Relaxed structures: Mg5ZnO6

Hydrostatic pressure was applied to Mg5ZnO6. The atoms and the lattice relaxed at each pressure.

Mg5ZnO6 (P31m), relaxed in PBEsol (VASP):
{"group": "P31m", "cell": {"a": 5.68, "c": 5.091}, "sites": [["Mg", "2b", "1/3", "2/3", 0.0034], ["Mg", "3c", 0, 0.6676, 0.5062], ["O", "1a", 0, 0, 0.6134], ["O", "2b", "1/3", "2/3", 0.6137], ["O", "3c", 0, 0.6649, 0.1155], ["Zn", "1a", 0, 0, 0.0054]]}

Mg5ZnO6 (P31m), relaxed in r2SCAN+D3(BJ) (VASP):
{"group": "P31m", "cell": {"a": 5.65, "c": 5.051}, "sites": [["Mg", "2b", "1/3", "2/3", 0.0039], ["Mg", "3c", 0, 0.6671, 0.5064], ["O", "1a", 0, 0, 0.6113], ["O", "2b", "1/3", "2/3", 0.6137], ["O", "3c", 0, 0.6637, 0.1153], ["Zn", "1a", 0, 0, 0.0063]]}

Mg5ZnO6 (P31m), at 5 GPa, relaxed in PBEsol (VASP):
{"group": "P31m", "cell": {"a": 5.65, "c": 4.945}, "sites": [["Mg", "2b", "1/3", "2/3", 0.0074], ["Mg", "3c", 0, 0.6677, 0.5101], ["O", "1a", 0, 0, 0.6091], ["O", "2b", "1/3", "2/3", 0.6098], ["O", "3c", 0, 0.6646, 0.1116], ["Zn", "1a", 0, 0, 0.0096]]}

Mg5ZnO6 (P31m), at 10 GPa, relaxed in PBEsol (VASP):
{"group": "P31m", "cell": {"a": 5.91, "c": 4.132}, "sites": [["Mg", "2b", "1/3", "2/3", 0.0598], ["Mg", "3c", 0, 0.6677, 0.5598], ["O", "1a", 0, 0, 0.5599], ["O", "2b", "1/3", "2/3", 0.5598], ["O", "3c", 0, 0.6634, 0.0598], ["Zn", "1a", 0, 0, 0.0599]]}

Mg5ZnO6 (P31m), at 15 GPa, relaxed in PBEsol (VASP):
{"group": "P31m", "cell": {"a": 5.856, "c": 4.097}, "sites": [["Mg", "2b", "1/3", "2/3", 0.0598], ["Mg", "3c", 0, 0.6676, 0.5598], ["O", "1a", 0, 0, 0.5599], ["O", "2b", "1/3", "2/3", 0.5599], ["O", "3c", 0, 0.6631, 0.0599], ["Zn", "1a", 0, 0, 0.0599]]}

Mg5ZnO6 (started in P31m), at 20 GPa, relaxed in PBEsol (VASP):
{"group": "P-62m", "cell": {"a": 5.808, "c": 4.065}, "sites": [["Mg", "2c", "1/3", "2/3", 0], ["Mg", "3g", 0, 0.6675, 0.5], ["O", "1b", 0, 0, 0.5], ["O", "2d", "1/3", "2/3", 0.5], ["O", "3f", 0, 0.6628, 0], ["Zn", "1a", 0, 0, 0]]}

Mg5ZnO6 (started in P31m), at 20 GPa, relaxed in PBE (GPAW):
{"group": "P-62m", "cell": {"a": 5.852, "c": 4.103}, "sites": [["Mg", "2c", "1/3", "2/3", 0], ["Mg", "3g", 0, 0.6673, 0.5], ["O", "1b", 0, 0, 0.5], ["O", "2d", "1/3", "2/3", 0.5], ["O", "3f", 0, 0.6623, 0], ["Zn", "1a", 0, 0, 0]]}

Mg5ZnO6 (started in P31m), at 20 GPa, relaxed in r2SCAN+D3(BJ) (VASP):
{"group": "P-62m", "cell": {"a": 5.783, "c": 4.046}, "sites": [["Mg", "2c", "1/3", "2/3", 0], ["Mg", "3g", 0, 0.667, 0.5], ["O", "1b", 0, 0, 0.5], ["O", "2d", "1/3", "2/3", 0.5], ["O", "3f", 0, 0.6619, 0], ["Zn", "1a", 0, 0, 0]]}
